Relaxed structures: FePd

The crystal structure of FePd was changed from CsCl type to P4/mmm or CuPt type. The composition was held, and the atoms and the lattice relaxed within each structure's symmetry.

FePd (Pm-3m), spin-polarized, not the ground state, unstable to distortion according to a learned potential, relaxed in vdW-DF-cx (VASP):
{"group": "Pm-3m", "cell": {"a": 3.004}, "sites": [["Fe", "1a", 0, 0, 0], ["Pd", "1b", 0.5, 0.5, 0.5]]}

FePd (P4/mmm), spin-polarized, relaxed in vdW-DF-cx (VASP):
{"group": "P4/mmm", "cell": {"a": 2.669, "c": 3.717}, "sites": [["Fe", "1a", 0, 0, 0], ["Pd", "1d", 0.5, 0.5, 0.5]]}

FePd (R-3m), spin-polarized, relaxed in vdW-DF-cx (VASP):
{"group": "R-3m", "cell": {"a": 2.673, "c": 12.897}, "sites": [["Fe", "3a", 0, 0, 0], ["Pd", "3b", 0, 0, 0.5]]}
